Computed properties of Si5C2Ge2Sn (R3m)

The starting structure is that of SiC (R3m), with 1/5 of the C replaced by Sn and 2/5 of the C replaced by Ge in one ordered arrangement.

How was it computed?
Structure relaxed by r2SCAN in the program VASP. Relaxed separately: PBEsol (VASP).

Computing times, on virtual CPUs of a shared Intel Xeon server
Method | k-points | One run
r2SCAN (VASP) | 10×10×10 | 3.5 min on 8 CPUs
PBEsol (VASP) | 10×10×10 | 4.6 min on 2 CPUs
SCAN (VASP) | 10×10×10 | 11 min on 2 CPUs
One run is the wall time to compute the 10-atom cell from scratch, at fixed geometry with those k-points, plus any analysis of its bands, orbitals and charges, which differs between methods.

The formation energy's elemental references include diamond-cubic C. The density of states is a broadened average over interpolated bands, and can be 20% or more from the value at the Fermi level itself.

Where are the atoms?
The crystal is trigonal (R3m). Its primitive cell in extended XYZ format, in Å:
10
Lattice="-3.6315 0 0 1.8157 -3.1449 0 1.8157 1.0483 15.3582" pbc="T T T"
C 0 0 5.966
C 0 0 0.194
Si 0 0 4.056
Si -1.816 -1.048 0.737
Si 1.816 -1.048 9.801
Si 0 -2.097 6.491
Si 0 -2.097 13.672
Ge -1.816 -1.048 3.113
Ge 0 -2.097 8.877
Sn 1.816 -1.048 12.365

What does the calculation predict?
Property | r2SCAN | PBEsol
Formation energy (eV/atom) | 0.468 | 0.445
Density of states within 0.4 eV of E_F (states/eV per atom) | 0.19 | 0.30

The machine-learned potential PET-OMAD-S has no result, as its cell changes shape by over a third as it relaxes.

What is known of its stability?
At 0 K, local-orbital LDA in the program CP2K finds no imaginary vibration at the zone centre. In r2SCAN it is unstable against its elements.